Computed properties of Hf4Fe4Cu2Rh2AlIn3 (Fmm2)

Hf4Fe4Cu2Rh2AlIn3 was built from Hf2Fe2IrRhAl2 (P-4m2) by replacing 75% of the Al by In in an ordered pattern, then replacing Ir by Cu.

Structure relaxed by r2SCAN in a DFT program. Relaxed separately: the hybrid HSE06.

Computing times, on virtual CPUs of a shared AMD EPYC server
Method | k-points | One run
r2SCAN | 5×5×5 | 2.1 min on 4 CPUs
r2SCAN (second run) | 5×5×5 | 2.4 min on 2 CPUs
HSE12s | 5×5×5 | 3.9 min on 16 CPUs
HSE06 | 5×5×5 | 3.2 min on 16 CPUs
One run is the wall time to compute the 16-atom cell from scratch, at fixed geometry with those k-points, plus any analysis of its bands, orbitals and charges, which differs between methods.

r2SCAN tends to overstate a metal's moments. HSE06 tends to make a metal's bands too wide and its moments too large, so a GGA is often nearer to measurement. The density of states is a broadened average over interpolated bands, and can be 20% or more from the value at the Fermi level itself. Bulk Hf4Fe4Cu2Rh2AlIn3 was computed with parallel spins. At its relaxed geometry under PBEsol, one antiparallel start ends about 15 meV per magnetic atom lower, so the moment, gap and stability given are not the ground state's. That test may not hold for r2SCAN, which finds much larger moments.

The crystal is orthorhombic (Fmm2). Its primitive cell in POSCAR format:
Hf4Fe4Cu2Rh2AlIn3
1.0
-4.4599 4.4465 0
-4.4599 -4.4465 0
4.4599 0 6.3628
In Al Fe Rh Hf Cu
3 1 4 2 4 2
Direct
0.62 0.12 0.74
0.12 0.62 0.74
0.8819 0.8819 0.2637
0.3765 0.3765 0.2529
0.009 0.009 0.0066
0.4976 0.4976 0.0066
0.2593 0.7359 0.4952
0.7359 0.2593 0.4952
0.0108 0.4953 0.0061
0.4953 0.0108 0.0061
0.3718 0.8718 0.2436
0.8718 0.3718 0.2436
0.1269 0.1269 0.7538
0.6317 0.6317 0.7634
0.2583 0.2583 0.4916
0.7332 0.7332 0.4916

Method | Formation energy (eV/atom) | Spin moment per atom (μB) | Volume per atom (Å³) | Density of states within 0.4 eV of E_F (states/eV per atom)
r2SCAN | −0.279 | 0.35 | 15.77 | 0.69
HSE06 | n/a | 0.69 | n/a | 0.27

It has no band gap in r2SCAN, and the states at the Fermi level are mainly Fe d and Hf d. It has none in HSE12s or HSE06 either. PBEsol in a DFT program disagrees on the spin moment per atom, giving 0.09 μB.

At 0 K, the machine-learned potential PET-OMat-S finds no imaginary vibration in a supercell of 64 atoms.